Relaxed structures: YB6

In YB6, one Y atom in 8 was replaced by Cd, In or Re. All runs used one cell of 56 atoms, in which the atoms and the lattice relaxed.

Cd substituting for Y in YB6 (Pm-3m), 1 in 8, relaxed in r2SCAN:
{"group": "Pm-3m", "cell": {"a": 8.201}, "sites": [["B", "24m", 0.1001, 0.2505, 0.2505], ["B", "24m", 0.2506, 0.2506, 0.4007], ["Cd", "1a", 0, 0, 0], ["Y", "1b", 0.5, 0.5, 0.5], ["Y", "3c", 0, 0.5, 0.5], ["Y", "3d", 0, 0, 0.5]]}

Cd substituting for Y in YB6 (Pm-3m), 1 in 8, relaxed in PBEsol:
{"group": "Pm-3m", "cell": {"a": 8.176}, "sites": [["B", "24m", 0.1, 0.2506, 0.2506], ["B", "24m", 0.2507, 0.2507, 0.4008], ["Cd", "1a", 0, 0, 0], ["Y", "1b", 0.5, 0.5, 0.5], ["Y", "3c", 0, 0.5, 0.5], ["Y", "3d", 0, 0, 0.5]]}

Cd substituting for Y in YB6 (Pm-3m), 1 in 8, relaxed in r2SCAN+SOC:
{"group": "Pm-3m", "cell": {"a": 8.201}, "sites": [["B", "24m", 0.1001, 0.2505, 0.2505], ["B", "24m", 0.2506, 0.2506, 0.4007], ["Cd", "1a", 0, 0, 0], ["Y", "1b", 0.5, 0.5, 0.5], ["Y", "3c", 0, 0.5, 0.5], ["Y", "3d", 0, 0, 0.5]]}

Cd substituting for Y in YB6 (Pm-3m), 1 in 8, relaxed in HSE06:
{"group": "Pm-3m", "cell": {"a": 8.187}, "sites": [["B", "24m", 0.1002, 0.2505, 0.2505], ["B", "24m", 0.2505, 0.2505, 0.4005], ["Cd", "1a", 0, 0, 0], ["Y", "1b", 0.5, 0.5, 0.5], ["Y", "3c", 0, 0.5, 0.5], ["Y", "3d", 0, 0, 0.5]]}

Cd substituting for Y in YB6 (Pm-3m), 1 in 8, relaxed in HISS:
{"group": "Pm-3m", "cell": {"a": 8.156}, "sites": [["B", "24m", 0.1004, 0.2505, 0.2505], ["B", "24m", 0.2505, 0.2505, 0.4003], ["Cd", "1a", 0, 0, 0], ["Y", "1b", 0.5, 0.5, 0.5], ["Y", "3c", 0, 0.5, 0.5], ["Y", "3d", 0, 0, 0.5]]}

In substituting for Y in YB6 (Pm-3m), 1 in 8, relaxed in r2SCAN:
{"group": "Pm-3m", "cell": {"a": 8.213}, "sites": [["B", "24m", 0.1004, 0.2513, 0.2513], ["B", "24m", 0.251, 0.251, 0.4009], ["In", "1a", 0, 0, 0], ["Y", "1b", 0.5, 0.5, 0.5], ["Y", "3c", 0, 0.5, 0.5], ["Y", "3d", 0, 0, 0.5]]}

In substituting for Y in YB6 (Pm-3m), 1 in 8, relaxed in PBEsol:
{"group": "Pm-3m", "cell": {"a": 8.186}, "sites": [["B", "24m", 0.1003, 0.2513, 0.2513], ["B", "24m", 0.251, 0.251, 0.4009], ["In", "1a", 0, 0, 0], ["Y", "1b", 0.5, 0.5, 0.5], ["Y", "3c", 0, 0.5, 0.5], ["Y", "3d", 0, 0, 0.5]]}

In substituting for Y in YB6 (Pm-3m), 1 in 8, relaxed in r2SCAN+SOC:
{"group": "Pm-3m", "cell": {"a": 8.213}, "sites": [["B", "24m", 0.1004, 0.2513, 0.2513], ["B", "24m", 0.251, 0.251, 0.4009], ["In", "1a", 0, 0, 0], ["Y", "1b", 0.5, 0.5, 0.5], ["Y", "3c", 0, 0.5, 0.5], ["Y", "3d", 0, 0, 0.5]]}

In substituting for Y in YB6 (Pm-3m), 1 in 8, relaxed in HSE06:
{"group": "Pm-3m", "cell": {"a": 8.199}, "sites": [["B", "24m", 0.1006, 0.2513, 0.2513], ["B", "24m", 0.251, 0.251, 0.4007], ["In", "1a", 0, 0, 0], ["Y", "1b", 0.5, 0.5, 0.5], ["Y", "3c", 0, 0.5, 0.5], ["Y", "3d", 0, 0, 0.5]]}

In substituting for Y in YB6 (Pm-3m), 1 in 8, relaxed in HISS:
{"group": "Pm-3m", "cell": {"a": 8.171}, "sites": [["B", "24m", 0.1008, 0.2513, 0.2513], ["B", "24m", 0.2511, 0.2511, 0.4006], ["In", "1a", 0, 0, 0], ["Y", "1b", 0.5, 0.5, 0.5], ["Y", "3c", 0, 0.5, 0.5], ["Y", "3d", 0, 0, 0.5]]}
